Relaxed structures: NiIn2O4

In NiIn2O4, the spins of the Ni atoms were started parallel, alternating in sign from one plane of Ni to the next, or absent. The atoms, the lattice and the sizes of the moments relaxed in each state.

NiIn2O4 (Fd-3m), spins ferromagnetic, relaxed in r2SCAN (VASP):
{"group": "Fd-3m", "origin": 2, "cell": {"a": 8.919}, "sites": [["In", "16d", 0, 0, 0.5], ["Ni", "8a", 0.125, 0.125, 0.125], ["O", "32e", 0.0046, 0.0046, 0.7454]]}

NiIn2O4 (Fd-3m), spins ferromagnetic, relaxed in PBEsol (VASP):
{"group": "Fd-3m", "origin": 2, "cell": {"a": 8.899}, "sites": [["In", "16d", 0, 0, 0.5], ["Ni", "8a", 0.125, 0.125, 0.125], ["O", "32e", 0.0038, 0.0038, 0.7462]]}

NiIn2O4 (Fd-3m), spins alternating (001) planes, relaxed in r2SCAN (VASP):
{"group": "Fd-3m", "origin": 2, "cell": {"a": 8.92}, "sites": [["In", "16c", 0, 0, 0], ["Ni", "8b", 0.125, 0.125, 0.625], ["O", "32e", 0.0045, 0.0045, 0.2455]]}

NiIn2O4 (Fd-3m), spins alternating (001) planes, relaxed in PBEsol (VASP):
{"group": "Fd-3m", "origin": 2, "cell": {"a": 8.899}, "sites": [["In", "16c", 0, 0, 0], ["Ni", "8b", 0.125, 0.125, 0.625], ["O", "32e", 0.0036, 0.0036, 0.2464]]}

NiIn2O4 (Fd-3m), no spin, relaxed in r2SCAN (VASP):
{"group": "Fd-3m", "origin": 2, "cell": {"a": 8.906}, "sites": [["In", "16d", 0, 0, 0.5], ["Ni", "8a", 0.125, 0.125, 0.125], ["O", "32e", 0.0043, 0.0043, 0.7457]]}

NiIn2O4 (Fd-3m), no spin, relaxed in PBEsol (VASP):
{"group": "Fd-3m", "origin": 2, "cell": {"a": 8.883}, "sites": [["In", "16d", 0, 0, 0.5], ["Ni", "8a", 0.125, 0.125, 0.125], ["O", "32e", 0.0032, 0.0032, 0.7468]]}
